Relaxed structures: RbKAgP

In RbKAgP, a fraction x of the P atoms was replaced by As. Every composition used one cell of 16 atoms with 4 of these sites, and the atoms and the lattice relaxed.

Rb4K4Ag4AsP3 (Cm), relaxed in PBEsol (VASP):
{"group": "Cm", "cell": {"a": 12.512, "b": 11.937, "c": 7.773, "beta": 126.33}, "sites": [["Ag", "4b", 0.1248, 0.1245, 0.0003], ["Ag", "4b", 0.1263, 0.3731, 0.0064], ["As", "2a", 0.1145, 0.5, 0.7366], ["K", "2a", 0.287, 0, 0.5158], ["K", "2a", 0.2904, 0.5, 0.5172], ["K", "4b", 0.4597, 0.2517, 0.4796], ["P", "2a", 0.1142, 0, 0.7438], ["P", "4b", 0.1356, 0.2479, 0.2589], ["Rb", "2a", 0.4472, 0, 0.1816], ["Rb", "2a", 0.4497, 0.5, 0.188], ["Rb", "4b", 0.3021, 0.2485, 0.8133]]}

Rb4K4Ag4AsP3 (Cm), relaxed in r2SCAN (VASP):
{"group": "Cm", "cell": {"a": 12.571, "b": 12.061, "c": 7.862, "beta": 126.07}, "sites": [["Ag", "4b", 0.1248, 0.1245, 0.0003], ["Ag", "4b", 0.1264, 0.373, 0.0064], ["As", "2a", 0.1129, 0.5, 0.7367], ["K", "2a", 0.2845, 0, 0.5141], ["K", "2a", 0.2877, 0.5, 0.5154], ["K", "4b", 0.4622, 0.2517, 0.4815], ["P", "2a", 0.1126, 0, 0.7434], ["P", "4b", 0.1371, 0.2479, 0.2592], ["Rb", "2a", 0.4464, 0, 0.182], ["Rb", "2a", 0.4488, 0.5, 0.1878], ["Rb", "4b", 0.3029, 0.2484, 0.8129]]}

Rb2K2Ag2AsP (Pm), relaxed in PBEsol (VASP):
{"group": "Pm", "cell": {"a": 6.279, "b": 5.99, "c": 6.521, "beta": 104.7}, "sites": [["Ag", "2c", 0.9956, 0.2471, 0.9933], ["As", "1b", 0.2404, 0.5, 0.2621], ["K", "1a", 0.1896, 0, 0.5212], ["K", "1b", 0.8111, 0.5, 0.4865], ["P", "1a", 0.7611, 0, 0.7396], ["Rb", "1a", 0.5429, 0, 0.1867], ["Rb", "1b", 0.4638, 0.5, 0.8173]]}

Rb2K2Ag2AsP (Pm), relaxed in r2SCAN (VASP):
{"group": "Pm", "cell": {"a": 6.307, "b": 6.052, "c": 6.612, "beta": 104.51}, "sites": [["Ag", "2c", 0.9958, 0.247, 0.9932], ["As", "1b", 0.2372, 0.5, 0.2621], ["K", "1a", 0.1928, 0, 0.5197], ["K", "1b", 0.8078, 0.5, 0.4882], ["P", "1a", 0.7638, 0, 0.7394], ["Rb", "1a", 0.5449, 0, 0.1872], ["Rb", "1b", 0.4619, 0.5, 0.8171]]}

Rb4K4Ag4As3P (Cm), relaxed in PBEsol (VASP):
{"group": "Cm", "cell": {"a": 12.608, "b": 12.021, "c": 7.868, "beta": 126.22}, "sites": [["Ag", "4b", 0.3749, 0.1253, 0.0006], ["Ag", "4b", 0.3763, 0.3768, 0.0061], ["As", "2a", 0.3855, 0, 0.2665], ["As", "4b", 0.3642, 0.2518, 0.7365], ["K", "2a", 0.2086, 0, 0.4813], ["K", "2a", 0.2116, 0.5, 0.4823], ["K", "4b", 0.038, 0.2482, 0.5143], ["P", "2a", 0.386, 0.5, 0.2589], ["Rb", "2a", 0.0521, 0, 0.8126], ["Rb", "2a", 0.0545, 0.5, 0.8185], ["Rb", "4b", 0.1975, 0.2515, 0.1824]]}

Rb4K4Ag4As3P (Cm), relaxed in r2SCAN (VASP):
{"group": "Cm", "cell": {"a": 12.661, "b": 12.147, "c": 7.96, "beta": 125.97}, "sites": [["Ag", "4b", 0.3749, 0.1253, 0.0006], ["Ag", "4b", 0.3764, 0.3769, 0.0062], ["As", "2a", 0.387, 0, 0.2664], ["As", "4b", 0.3627, 0.2518, 0.7366], ["K", "2a", 0.211, 0, 0.4829], ["K", "2a", 0.214, 0.5, 0.4834], ["K", "4b", 0.0355, 0.2482, 0.5126], ["P", "2a", 0.3874, 0.5, 0.2591], ["Rb", "2a", 0.053, 0, 0.8124], ["Rb", "2a", 0.0552, 0.5, 0.8178], ["Rb", "4b", 0.1967, 0.2516, 0.183]]}
